Monoclinic In2PAs from first principles

In2PAs was modelled from Ga2PAs (C2/m; itself made from GaP by substitution) by replacing Ga by In.

Method
Structure relaxed by r2SCAN in our DFT code. Also run on that structure: the hybrid HSE06 (our DFT code).

Computing times, on virtual CPUs of a shared AMD EPYC server
Method | k-points | One run
r2SCAN (our DFT code) | 7×7×4 | 85 s on 1 CPU
mBJ (VASP) | 7×7×4 | not given
TM (VASP) | 7×7×4 | not given
TPSSh (VASP) | 4×4×2 | not given
HSE06 (our DFT code) | 4×4×2 | 76 s on 1 CPU
One run is the wall time to compute the 8-atom cell from scratch, at fixed geometry with those k-points, plus any analysis of its bands, orbitals and charges, which differs between methods.

The formation energy's elemental references include orthorhombic P. For the thermal conductivity, force constants were fitted to randomly displaced supercells, with k-meshes of their own, for the phonons' Boltzmann equation with three-phonon, four-phonon and isotope scattering. The crystal is perfect, ordered and at its 0 K volume, and conduction and scattering by electrons are left out. With r2SCAN or PBEsol, half of about 90 measured crystals came within a fifth and nine in ten within a factor of 2, not counting the softest and most anharmonic, for which no value is given. A random alloy can conduct several times less than an ordered one, and tens of times less if its masses differ widely. A learned potential lacks long-range dipole forces, and is typically 10 to 25% from DFT.

Structure
The crystal is monoclinic (C2/m). Its primitive cell in fractional coordinates:
a, b, c = 7.459, 7.459, 7.341 Å; α, β, γ = 99.4°, 99.4°, 33°
P 0.0783 0.0783 0.0272
P 0.9217 0.9217 0.9728
In 0.6491 0.6491 0.2054
In 0.8486 0.8486 0.272
In 0.1514 0.1514 0.728
In 0.3509 0.3509 0.7946
As 0.4136 0.4136 0.4723
As 0.5864 0.5864 0.5277

Properties
Band gap (eV): r2SCAN gives 0.53, HSE06 gives 0.90
Formation energy (eV/atom): r2SCAN gives −0.240
Volume per atom (Å³): r2SCAN gives 27.39
Mean lattice thermal conductivity at 300 K (W/(m K)): r2SCAN gives 15.6

In r2SCAN the gap is direct; the valence edge is mainly As p and P p; the conduction edge is mainly In s. All-electron LDA in the program FLEUR disagrees on the band gap, giving 0.00 eV. PBEsol+D3(BJ) in the program VASP disagrees on the band gap, giving 0.05 eV.

Experiment
A sample of this composition has been made, with a cell that fits F-43m (quoted by Kekelidze et al., 2022).

Stability
At 0 K, r2SCAN finds no imaginary vibration at the zone centre.